Relaxed structures: Ni3Fe

Biaxial strain was applied to Ni3Fe in the (001) plane. Positive strain is tensile. The atoms and the rest of the lattice relaxed, so that the only stress is the imposed one.

Ni3Fe (Pm-3m), spin-polarized, relaxed in optB88-vdW (VASP):
{"group": "Pm-3m", "cell": {"a": 3.533}, "sites": [["Fe", "1a", 0, 0, 0], ["Ni", "3c", 0, 0.5, 0.5]]}

Ni3Fe (Pm-3m), spin-polarized, relaxed in HSE12s (our DFT code):
{"group": "Pm-3m", "cell": {"a": 3.586}, "sites": [["Fe", "1a", 0, 0, 0], ["Ni", "3c", 0, 0.5, 0.5]]}

Ni3Fe (Pm-3m), -1.2% biaxial strain in the (001) plane, spin-polarized, relaxed in r2SCAN (our DFT code):
{"group": "P4/mmm", "cell": {"a": 3.472, "c": 3.561}, "sites": [["Fe", "1a", 0, 0, 0], ["Ni", "1c", 0.5, 0.5, 0], ["Ni", "2e", 0, 0.5, 0.5]]}

Ni3Fe (Pm-3m), -1.2% biaxial strain in the (001) plane, spin-polarized, relaxed in optB88-vdW (VASP):
{"group": "P4/mmm", "cell": {"a": 3.491, "c": 3.581}, "sites": [["Fe", "1a", 0, 0, 0], ["Ni", "1c", 0.5, 0.5, 0], ["Ni", "2e", 0, 0.5, 0.5]]}

Ni3Fe (Pm-3m), -1.2% biaxial strain in the (001) plane, spin-polarized, relaxed in HSE06 (our DFT code):
{"group": "P4/mmm", "cell": {"a": 3.515, "c": 3.603}, "sites": [["Fe", "1a", 0, 0, 0], ["Ni", "1c", 0.5, 0.5, 0], ["Ni", "2e", 0, 0.5, 0.5]]}

Ni3Fe (Pm-3m), +1.2% biaxial strain in the (001) plane, spin-polarized, relaxed in r2SCAN (our DFT code):
{"group": "P4/mmm", "cell": {"a": 3.556, "c": 3.468}, "sites": [["Fe", "1a", 0, 0, 0], ["Ni", "1c", 0.5, 0.5, 0], ["Ni", "2e", 0, 0.5, 0.5]]}

Ni3Fe (Pm-3m), +1.2% biaxial strain in the (001) plane, spin-polarized, relaxed in optB88-vdW (VASP):
{"group": "P4/mmm", "cell": {"a": 3.575, "c": 3.485}, "sites": [["Fe", "1a", 0, 0, 0], ["Ni", "1c", 0.5, 0.5, 0], ["Ni", "2e", 0, 0.5, 0.5]]}

Ni3Fe (Pm-3m), +1.2% biaxial strain in the (001) plane, spin-polarized, relaxed in HSE06 (our DFT code):
{"group": "P4/mmm", "cell": {"a": 3.601, "c": 3.511}, "sites": [["Fe", "1a", 0, 0, 0], ["Ni", "1c", 0.5, 0.5, 0], ["Ni", "2e", 0, 0.5, 0.5]]}

Ni3Fe (Pm-3m), +2.4% biaxial strain in the (001) plane, spin-polarized, relaxed in r2SCAN (our DFT code):
{"group": "P4/mmm", "cell": {"a": 3.598, "c": 3.419}, "sites": [["Fe", "1a", 0, 0, 0], ["Ni", "1c", 0.5, 0.5, 0], ["Ni", "2e", 0, 0.5, 0.5]]}

Ni3Fe (Pm-3m), +2.4% biaxial strain in the (001) plane, spin-polarized, relaxed in optB88-vdW (VASP):
{"group": "P4/mmm", "cell": {"a": 3.618, "c": 3.435}, "sites": [["Fe", "1a", 0, 0, 0], ["Ni", "1c", 0.5, 0.5, 0], ["Ni", "2e", 0, 0.5, 0.5]]}

Ni3Fe (Pm-3m), +2.4% biaxial strain in the (001) plane, spin-polarized, relaxed in HSE12s (our DFT code):
{"group": "P4/mmm", "cell": {"a": 3.672, "c": 3.489}, "sites": [["Fe", "1a", 0, 0, 0], ["Ni", "1c", 0.5, 0.5, 0], ["Ni", "2e", 0, 0.5, 0.5]]}

Ni3Fe (Pm-3m), +2.4% biaxial strain in the (001) plane, spin-polarized, relaxed in HSE06 (our DFT code):
{"group": "P4/mmm", "cell": {"a": 3.643, "c": 3.453}, "sites": [["Fe", "1a", 0, 0, 0], ["Ni", "1c", 0.5, 0.5, 0], ["Ni", "2e", 0, 0.5, 0.5]]}

Ni3Fe (Pm-3m), +2.4% biaxial strain in the (001) plane, spin-polarized, relaxed in LDA (SIESTA):
{"group": "P4/mmm", "cell": {"a": 3.532, "c": 3.342}, "sites": [["Fe", "1a", 0, 0, 0], ["Ni", "1c", 0.5, 0.5, 0], ["Ni", "2e", 0, 0.5, 0.5]]}

Ni3Fe (Pm-3m), +2.4% biaxial strain in the (001) plane, other dimensions held, spin-polarized, relaxed in r2SCAN (our DFT code):
{"group": "P4/mmm", "cell": {"a": 3.598, "c": 3.514}, "sites": [["Fe", "1a", 0, 0, 0], ["Ni", "1c", 0.5, 0.5, 0], ["Ni", "2e", 0, 0.5, 0.5]]}

Ni3Fe (Pm-3m), +2.4% biaxial strain in the (001) plane, other dimensions held, spin-polarized, relaxed in optB88-vdW (VASP):
{"group": "P4/mmm", "cell": {"a": 3.618, "c": 3.533}, "sites": [["Fe", "1a", 0, 0, 0], ["Ni", "1c", 0.5, 0.5, 0], ["Ni", "2e", 0, 0.5, 0.5]]}

Ni3Fe (Pm-3m), +2.4% biaxial strain in the (001) plane, other dimensions held, spin-polarized, relaxed in HSE06 (our DFT code):
{"group": "P4/mmm", "cell": {"a": 3.643, "c": 3.558}, "sites": [["Fe", "1a", 0, 0, 0], ["Ni", "1c", 0.5, 0.5, 0], ["Ni", "2e", 0, 0.5, 0.5]]}
